Y2CuAgSe4 (Pm)

This crystal was built from YCuSe2 (P2/m) by replacing 50% of the Cu by Ag in an ordered pattern.

How was it computed?
VASP relaxed the cell in r2SCAN, with PBE PAW potentials (Cu, Se, Y_sv, Ag), a 500 eV cutoff, Gaussian smearing of 0.02 eV. That geometry also served for the hybrid HSE06 (VASP). A copy was also relaxed with PBEsol (VASP).

Computing times, on virtual CPUs of a shared Intel Xeon server
Method | k-points | One run
r2SCAN (VASP) | 4×6×4 | not given
PBEsol (VASP) | 4×6×4 | not given
rSCAN (GPAW) | 4×6×4 | 5.8 min on 8 CPUs
HSE06 (VASP) | 2×4×2 | not given
One run is the wall time to compute the 8-atom cell from scratch, at fixed geometry with those k-points, plus any analysis of its bands, orbitals and charges, which differs between methods.

What does the calculation predict?
Property | Method and value
Band gap (eV) | r2SCAN gives 1.49, HSE06 gives 2.09, PBEsol gives 0.92
Formation energy (eV/atom) | r2SCAN gives −1.420, PBEsol gives −1.211
Volume per atom (Å³) | r2SCAN gives 24.64, PBEsol gives 23.59
Bulk modulus (GPa) | r2SCAN gives 54, PBEsol gives 57

In r2SCAN the gap is indirect; the valence edge is mainly Se p and Cu d; the conduction edge is mainly Y d. The hybrid DD-r2SCANH in the program VASP has no result, as it needs a permittivity, and no sound one was reached.

What is known of its stability?
At 0 K, PBEsol finds no imaginary vibration at the zone centre. Its r2SCAN energy of mixing from YCuSe2 and YAgSe2 in the P2/m structure is +13 meV/atom.

Where are the atoms?
{"space_group": "Pm (No. 6)", "abc_angstrom": [6.657, 4.14, 7.153], "angles": [90, 90, 90], "sites": [["Ag", "1a", 0.3861, 0, 0.3275], ["Cu", "1a", 0.6255, 0, 0.6701], ["Se", "1a", 0.2485, 0, 0.6817], ["Se", "1a", 0.7746, 0, 0.3442], ["Se", "1b", 0.2264, 0.5, 0.151], ["Se", "1b", 0.743, 0.5, 0.8237], ["Y", "1a", 0.9824, 0, 0.9971], ["Y", "1b", 0.0134, 0.5, 0.5046]]}